Relaxed structures: TaPt6Sn

In TaPt6Sn, every Pt atom was replaced by Ni or Pd. Each began in the structure of TaPt6Sn, and the atoms and the lattice relaxed within its symmetry.

TaPt6Sn (P4/mmm), relaxed in BEEF-vdW (VASP):
{"group": "P4/mmm", "cell": {"a": 4.042, "c": 8.158}, "sites": [["Pt", "1c", 0.5, 0.5, 0], ["Pt", "1d", 0.5, 0.5, 0.5], ["Pt", "4i", 0, 0.5, 0.2357], ["Sn", "1b", 0, 0, 0.5], ["Ta", "1a", 0, 0, 0]]}

TaPt6Sn (P4/mmm), relaxed in r2SCAN+rVV10 (our DFT code):
{"group": "P4/mmm", "cell": {"a": 3.978, "c": 8.015}, "sites": [["Pt", "1c", 0.5, 0.5, 0], ["Pt", "1d", 0.5, 0.5, 0.5], ["Pt", "4i", 0, 0.5, 0.2376], ["Sn", "1b", 0, 0, 0.5], ["Ta", "1a", 0, 0, 0]]}

TaPt6Sn (P4/mmm), relaxed in HISS (our DFT code):
{"group": "P4/mmm", "cell": {"a": 3.973, "c": 7.979}, "sites": [["Pt", "1c", 0.5, 0.5, 0], ["Pt", "1d", 0.5, 0.5, 0.5], ["Pt", "4i", 0, 0.5, 0.2376], ["Sn", "1b", 0, 0, 0.5], ["Ta", "1a", 0, 0, 0]]}

TaNi6Sn (P4/mmm), relaxed in BEEF-vdW (VASP):
{"group": "P4/mmm", "cell": {"a": 3.72, "c": 7.435}, "sites": [["Ni", "1c", 0.5, 0.5, 0], ["Ni", "1d", 0.5, 0.5, 0.5], ["Ni", "4i", 0, 0.5, 0.2403], ["Sn", "1b", 0, 0, 0.5], ["Ta", "1a", 0, 0, 0]]}

TaNi6Sn (P4/mmm), relaxed in r2SCAN+rVV10 (our DFT code):
{"group": "P4/mmm", "cell": {"a": 3.653, "c": 7.285}, "sites": [["Ni", "1c", 0.5, 0.5, 0], ["Ni", "1d", 0.5, 0.5, 0.5], ["Ni", "4i", 0, 0.5, 0.2413], ["Sn", "1b", 0, 0, 0.5], ["Ta", "1a", 0, 0, 0]]}

TaNi6Sn (P4/mmm), relaxed in HSE06 (our DFT code):
{"group": "P4/mmm", "cell": {"a": 3.66, "c": 7.308}, "sites": [["Ni", "1c", 0.5, 0.5, 0], ["Ni", "1d", 0.5, 0.5, 0.5], ["Ni", "4i", 0, 0.5, 0.2403], ["Sn", "1b", 0, 0, 0.5], ["Ta", "1a", 0, 0, 0]]}

TaNi6Sn (P4/mmm), relaxed in HISS (our DFT code):
{"group": "P4/mmm", "cell": {"a": 3.642, "c": 7.266}, "sites": [["Ni", "1c", 0.5, 0.5, 0], ["Ni", "1d", 0.5, 0.5, 0.5], ["Ni", "4i", 0, 0.5, 0.2405], ["Sn", "1b", 0, 0, 0.5], ["Ta", "1a", 0, 0, 0]]}

TaPd6Sn (P4/mmm), relaxed in PBEsol (our DFT code):
{"group": "P4/mmm", "cell": {"a": 3.939, "c": 7.908}, "sites": [["Pd", "1c", 0.5, 0.5, 0], ["Pd", "1d", 0.5, 0.5, 0.5], ["Pd", "4i", 0, 0.5, 0.2385], ["Sn", "1b", 0, 0, 0.5], ["Ta", "1a", 0, 0, 0]]}

TaPd6Sn (P4/mmm), relaxed in BEEF-vdW (VASP):
{"group": "P4/mmm", "cell": {"a": 4.021, "c": 8.096}, "sites": [["Pd", "1c", 0.5, 0.5, 0], ["Pd", "1d", 0.5, 0.5, 0.5], ["Pd", "4i", 0, 0.5, 0.2369], ["Sn", "1b", 0, 0, 0.5], ["Ta", "1a", 0, 0, 0]]}

TaPd6Sn (P4/mmm), relaxed in r2SCAN+rVV10 (our DFT code):
{"group": "P4/mmm", "cell": {"a": 3.948, "c": 7.926}, "sites": [["Pd", "1c", 0.5, 0.5, 0], ["Pd", "1d", 0.5, 0.5, 0.5], ["Pd", "4i", 0, 0.5, 0.2383], ["Sn", "1b", 0, 0, 0.5], ["Ta", "1a", 0, 0, 0]]}

TaPd6Sn (P4/mmm), relaxed in HSE06 (our DFT code):
{"group": "P4/mmm", "cell": {"a": 3.959, "c": 7.944}, "sites": [["Pd", "1c", 0.5, 0.5, 0], ["Pd", "1d", 0.5, 0.5, 0.5], ["Pd", "4i", 0, 0.5, 0.2375], ["Sn", "1b", 0, 0, 0.5], ["Ta", "1a", 0, 0, 0]]}

TaPd6Sn (P4/mmm), relaxed in HISS (our DFT code):
{"group": "P4/mmm", "cell": {"a": 3.951, "c": 7.923}, "sites": [["Pd", "1c", 0.5, 0.5, 0], ["Pd", "1d", 0.5, 0.5, 0.5], ["Pd", "4i", 0, 0.5, 0.2377], ["Sn", "1b", 0, 0, 0.5], ["Ta", "1a", 0, 0, 0]]}

TaNi6Sn (P4/mmm), held on the lattice of TaPt6Sn, relaxed in r2SCAN (our DFT code):
{"group": "P4/mmm", "cell": {"a": 3.992, "c": 8.048}, "sites": [["Ni", "1c", 0.5, 0.5, 0], ["Ni", "1d", 0.5, 0.5, 0.5], ["Ni", "4i", 0, 0.5, 0.2175], ["Sn", "1b", 0, 0, 0.5], ["Ta", "1a", 0, 0, 0]]}

TaNi6Sn (P4/mmm), held on the lattice of TaPt6Sn, relaxed in PBEsol (our DFT code):
{"group": "P4/mmm", "cell": {"a": 3.973, "c": 8.01}, "sites": [["Ni", "1c", 0.5, 0.5, 0], ["Ni", "1d", 0.5, 0.5, 0.5], ["Ni", "4i", 0, 0.5, 0.2195], ["Sn", "1b", 0, 0, 0.5], ["Ta", "1a", 0, 0, 0]]}

TaNi6Sn (P4/mmm), held on the lattice of TaPt6Sn, relaxed in BEEF-vdW (VASP):
{"group": "P4/mmm", "cell": {"a": 4.042, "c": 8.158}, "sites": [["Ni", "1c", 0.5, 0.5, 0], ["Ni", "1d", 0.5, 0.5, 0.5], ["Ni", "4i", 0, 0.5, 0.217], ["Sn", "1b", 0, 0, 0.5], ["Ta", "1a", 0, 0, 0]]}

TaNi6Sn (P4/mmm), held on the lattice of TaPt6Sn, relaxed in r2SCAN+rVV10 (our DFT code):
{"group": "P4/mmm", "cell": {"a": 3.978, "c": 8.015}, "sites": [["Ni", "1c", 0.5, 0.5, 0], ["Ni", "1d", 0.5, 0.5, 0.5], ["Ni", "4i", 0, 0.5, 0.2194], ["Sn", "1b", 0, 0, 0.5], ["Ta", "1a", 0, 0, 0]]}

TaNi6Sn (P4/mmm), held on the lattice of TaPt6Sn, relaxed in HSE06 (our DFT code):
{"group": "P4/mmm", "cell": {"a": 3.985, "c": 8.012}, "sites": [["Ni", "1c", 0.5, 0.5, 0], ["Ni", "1d", 0.5, 0.5, 0.5], ["Ni", "4i", 0, 0.5, 0.2162], ["Sn", "1b", 0, 0, 0.5], ["Ta", "1a", 0, 0, 0]]}

TaNi6Sn (P4/mmm), held on the lattice of TaPt6Sn, relaxed in HISS (our DFT code):
{"group": "P4/mmm", "cell": {"a": 3.972, "c": 7.98}, "sites": [["Ni", "1c", 0.5, 0.5, 0], ["Ni", "1d", 0.5, 0.5, 0.5], ["Ni", "4i", 0, 0.5, 0.215], ["Sn", "1b", 0, 0, 0.5], ["Ta", "1a", 0, 0, 0]]}
